Relaxed structures: Mo2N

A uniaxial stress strained Mo2N along [0001]. Positive strain is tensile. The atoms and the rest of the lattice relaxed, so that the only stress is the imposed one.

Mo2N (R-3m), -0.75% uniaxial strain along [0001], relaxed in PBEsol (Quantum ESPRESSO):
{"group": "R-3m", "cell": {"a": 2.879, "c": 14.655}, "sites": [["Mo", "6c", 0, 0, 0.2432], ["N", "3a", 0, 0, 0]]}

Mo2N (R-3m), +0.75% uniaxial strain along [0001], relaxed in PBEsol (Quantum ESPRESSO):
{"group": "R-3m", "cell": {"a": 2.865, "c": 14.876}, "sites": [["Mo", "6c", 0, 0, 0.2433], ["N", "3a", 0, 0, 0]]}

Mo2N (R-3m), +1.5% uniaxial strain along [0001], relaxed in PBEsol (Quantum ESPRESSO):
{"group": "R-3m", "cell": {"a": 2.858, "c": 14.987}, "sites": [["Mo", "6c", 0, 0, 0.2433], ["N", "3a", 0, 0, 0]]}

Mo2N (R-3m), +1.5% uniaxial strain along [0001], other dimensions held, relaxed in PBEsol (Quantum ESPRESSO):
{"group": "R-3m", "cell": {"a": 2.872, "c": 14.987}, "sites": [["Mo", "6c", 0, 0, 0.2434], ["N", "3a", 0, 0, 0]]}
